Relaxed structures: MgFeIr2

One point defect at a time was put into MgFeIr2: Ir vacancy; Fe-on-Ir antisite. The perfect cell has 32 atoms. Its lattice was held, and the atoms relaxed.

MgFeIr2 (P4/mmm), spin-polarized, relaxed in PBEsol:
{"group": "P4/mmm", "cell": {"a": 2.743, "c": 7.333}, "sites": [["Fe", "1b", 0, 0, 0.5], ["Ir", "2h", 0.5, 0.5, 0.2771], ["Mg", "1a", 0, 0, 0]]}

A neutral Ir vacancy in MgFeIr2 (P4/mmm), 32-atom cell, spin-polarized, relaxed in PBEsol:
{"group": "I4mm", "cell": {"a": 7.758, "c": 14.666}, "sites": [["Fe", "8d", 0, 0.2424, 0.9959], ["Fe", "8d", 0, 0.2449, 0.5029], ["Ir", "2a", 0, 0, 0.1097], ["Ir", "2a", 0, 0, 0.3872], ["Ir", "2a", 0, 0, 0.6176], ["Ir", "4b", 0, 0.5, 0.1086], ["Ir", "4b", 0, 0.5, 0.3908], ["Ir", "8c", 0.2468, 0.2468, 0.3882], ["Ir", "8c", 0.2477, 0.2477, 0.1111], ["Mg", "8d", 0, 0.2513, 0.7522], ["Mg", "8d", 0, 0.2518, 0.2493]]}

A neutral Fe-on-Ir antisite in MgFeIr2 (P4/mmm), 32-atom cell, spin-polarized, relaxed in PBEsol:
32
Lattice="-5.4858 -5.4858 0 5.4858 -5.4858 0 5.4858 0 7.3328" pbc="T T T"
Mg 0.006 -10.966 0.002
Mg 2.737 -8.234 0.002
Mg 2.739 -5.482 0.007
Mg 0.004 -2.747 0.007
Ir 1.337 -6.858 2.029
Ir 4.114 -6.857 2.014
Ir -1.372 -4.149 2.029
Ir 4.115 -4.08 2.029
Ir 1.406 -1.371 2.029
Ir 1.371 -9.6 2.053
Fe -1.371 -6.857 2.062
Ir 1.371 -4.114 2.057
Fe -0.036 -5.522 3.642
Fe 2.779 -2.707 3.642
Fe 2.754 -8.217 3.671
Fe 5.473 -8.216 3.668
Fe 2.755 -5.498 3.668
Fe 5.474 -5.497 3.671
Fe 5.465 -2.722 3.671
Fe 2.764 -0.021 3.671
Ir 4.115 -9.607 5.296
Ir 1.364 -6.857 5.296
Ir 4.114 -6.857 5.336
Ir 6.864 -6.858 5.296
Ir 1.371 -4.114 5.271
Ir 4.114 -4.107 5.296
Ir 6.857 -4.114 5.287
Ir 4.114 -1.371 5.307
Mg 5.497 -8.24 7.328
Mg 2.731 -5.474 7.328
Mg 5.492 -5.48 7.331
Mg 8.222 -2.749 7.331
